Relaxed structures: CrNbC2

Films of CrNbC2 with (11-20) faces were cut to different thicknesses. Each has the bulk's composition, and bare surfaces. Indices refer to the conventional cell of the ordered crystal (P-6m2). The in-plane lattice was held at the bulk's, and all atoms relaxed.

The (11-20) surface of CrNbC2 (P-6m2), 4.4 Å film, relaxed in PBE (VASP) (doubtful):
12
Lattice="5.4737 0 0 0 5.0274 0 0 0 15.9021" pbc="T T F"
Nb 2.737 4.305 6.481
C 1.267 0.712 6.682
C 4.207 0.712 6.682
Cr 0 4.336 6.76
Cr 0 1.672 7.951
Nb 2.737 1.662 7.951
C 1.312 3.349 7.951
C 4.162 3.349 7.951
Cr 0 4.336 9.142
C 1.267 0.712 9.22
C 4.207 0.712 9.22
Nb 2.737 4.305 9.421

The (11-20) surface of CrNbC2 (P-6m2), 5.8 Å film, relaxed in PBE (VASP) (doubtful):
16
Lattice="5.4737 0 0 0 5.0274 0 0 0 17.3532" pbc="T T F"
Nb 2.737 4.307 6.454
C 1.28 0.69 6.739
C 4.194 0.69 6.739
Cr 0 4.353 6.796
Nb 2.737 1.692 7.927
C 1.278 3.35 7.917
C 4.196 3.35 7.917
Cr 0 1.678 7.982
C 1.278 0.836 9.436
C 4.196 0.836 9.436
Cr 0 4.191 9.371
Nb 2.737 4.206 9.426
Cr 0 1.839 10.557
C 1.28 3.204 10.614
C 4.194 3.204 10.614
Nb 2.737 1.793 10.899

The (11-20) surface of CrNbC2 (P-6m2), 7.3 Å film, relaxed in PBE (VASP) (doubtful):
20
Lattice="5.4737 0 0 0 5.0274 0 0 0 18.8043" pbc="T T F"
Nb 2.737 4.319 6.455
C 1.254 0.684 6.744
C 4.219 0.684 6.744
Cr 0 4.318 6.762
Nb 2.737 1.682 7.901
C 1.271 3.357 7.933
C 4.203 3.357 7.933
Cr 0 1.679 8.02
C 1.261 0.853 9.402
C 4.213 0.853 9.402
Cr 0 4.206 9.402
Nb 2.737 4.2 9.402
Cr 0 1.679 10.784
Nb 2.737 1.682 10.903
C 1.271 3.357 10.871
C 4.203 3.357 10.871
Cr 0 4.318 12.042
C 1.254 0.684 12.06
C 4.219 0.684 12.06
Nb 2.737 4.319 12.349

The (11-20) surface of CrNbC2 (P-6m2), 8.7 Å film, relaxed in PBE (VASP) (doubtful):
24
Lattice="5.4737 0 0 0 5.0274 0 0 0 20.2553" pbc="T T F"
Nb 2.737 4.313 6.446
C 1.275 0.682 6.758
C 4.199 0.682 6.758
Cr 0 4.341 6.755
Nb 2.737 1.697 7.899
C 1.258 3.356 7.909
C 4.216 3.356 7.909
Cr 0 1.654 7.999
C 1.24 0.85 9.412
C 4.233 0.85 9.412
Cr 0 4.209 9.422
Nb 2.737 4.174 9.4
Cr 0 1.695 10.834
C 1.24 3.364 10.843
C 4.233 3.364 10.843
Nb 2.737 1.66 10.855
C 1.258 0.842 12.346
C 4.216 0.842 12.346
Cr 0 4.168 12.256
Nb 2.737 4.211 12.357
Cr 0 1.827 13.5
C 1.275 3.196 13.497
C 4.199 3.196 13.497
Nb 2.737 1.799 13.809
